Cubic Ti6In2Se from first principles

This crystal was built from Ti6Ga2O (Fm-3m) by replacing O by Se, then replacing Ga by In.

Our DFT code relaxed the cell in HSE06, with our DFT code's soft PAW datasets, plane waves to 420 eV, Gaussian smearing of 0.02 eV. A copy was also relaxed with r2SCAN (our DFT code), r2SCAN+SOC (our DFT code) and the machine-learned potential MACE-MPA-0+D3(BJ).

Computing times, on virtual CPUs of a shared AMD EPYC server
Method | k-points | One run
HSE06 (our DFT code) | 6×6×6 | 50 s on 6 CPUs
HSE06 (VASP) | 3×3×3 | not given
r2SCAN (our DFT code) | 6×6×6 | 30 s on 1 CPU
r2SCAN+SOC (our DFT code) | 6×6×6 | 67 s on 1 CPU
TM (VASP) | 6×6×6 | not given
revPBE0 (our DFT code) | 3×3×3 | 43 s on 1 CPU
MACE-MPA-0+D3(BJ) | n/a | under 1 s on 1 CPU
One run is the wall time to compute the 9-atom cell from scratch, at fixed geometry with those k-points, plus any analysis of its bands, orbitals and charges, which differs between methods. Semilocal runs correct the energies, forces and stresses of HSE06 (VASP) for a coarse k-mesh, and a single run's time leaves them out.

data_Ti6In2Se
_symmetry_space_group_name_H-M 'Fm-3m'
_symmetry_Int_Tables_number 225
_cell_length_a 8.76
_cell_length_b 8.76
_cell_length_c 8.76
_cell_angle_alpha 90
_cell_angle_beta 90
_cell_angle_gamma 90
loop_
_atom_site_label
_atom_site_fract_x
_atom_site_fract_y
_atom_site_fract_z
Se1 0 0 0
Ti1 0 0 0.2805
In1 0.25 0.25 0.25

Property | HSE06 | r2SCAN | r2SCAN+SOC | MACE-MPA-0+D3(BJ)
Band gap (eV) | 0.08 | 0.20 | 0.20 | n/a
Formation energy (eV/atom) | −0.402 | −0.403 | −0.405 | −0.295
Volume per atom (Å³) | 18.67 | 18.86 | 18.85 | 17.91
Bulk modulus (GPa) | n/a | n/a | n/a | 121
Shear modulus (GPa) | n/a | n/a | n/a | 39
Debye temperature from elasticity (K) | n/a | n/a | n/a | 322

The HSE06 gap is so narrow that the bands may be crossed or inverted.

At 0 K, PBEsol in our DFT code finds no imaginary vibration at the zone centre.